Crystal record: Ag2As2S3Te2Se (Cm)

Ag2As2S3Te2Se was derived from Ag2P2S3Te3 (Cm; itself made from AgPS3 by substitution) by replacing P by As, then replacing 33.3% of the Te by Se in an ordered pattern.

Method
PBEsol: plane-wave DFT (GPAW), gave the structure
PET-OMat-S: machine-learned potential, relaxed for itself
r2SCAN: meta-GGA DFT (our DFT code), at the PBEsol geometry

Computing times, on virtual CPUs of a shared Intel Xeon (Granite Rapids) server
Method | k-points | One run
PBEsol (GPAW) | 5×5×6 | 2.1 min on 4 CPUs
r2SCAN (our DFT code) | 5×5×6 | not given
PET-OMat-S | n/a | under 1 s on 1 CPU
One run is the wall time to compute the 10-atom cell from scratch, at fixed geometry with those k-points, plus any analysis of its bands, orbitals and charges, which differs between methods.

A machine-learned potential finds that this structure, once disturbed, distorts and gains at least 75 meV per atom. The density of states is a broadened average over interpolated bands, and can be 20% or more from the value at the Fermi level itself. The formation energy's elemental references include the S8 molecule.

Structure
The crystal is monoclinic (Cm). Its primitive cell in POSCAR format:
Ag2As2S3Te2Se
1.0
6.1519 -3.7194 0.5384
6.1519 3.7194 0.5384
-4.1842 0 4.7143
As S Ag Se Te
2 3 2 1 2
Direct
0.332 0.332 0.2366
0.6671 0.6671 0.7596
0.7118 0.7118 0.16
0.8446 0.8446 0.7722
0.1595 0.1595 0.2444
0.2915 0.7229 0.0216
0.7229 0.2915 0.0216
0.2712 0.2712 0.7936
0.7757 0.2236 0.4952
0.2236 0.7757 0.4952

Properties
Formation energy (eV/atom): PBEsol gives 0.047, PET-OMat-S gives 0.035
Volume per atom (Å³): PBEsol gives 23.25, PET-OMat-S gives 26.19
Density of states within 0.4 eV of E_F (states/eV per atom): PBEsol gives 0.24, r2SCAN gives 0.16

It has no band gap in PBEsol.

Stability
At 0 K, PET-OMat-S finds a vibration that is very soft or unstable. In PBEsol it is unstable against its elements.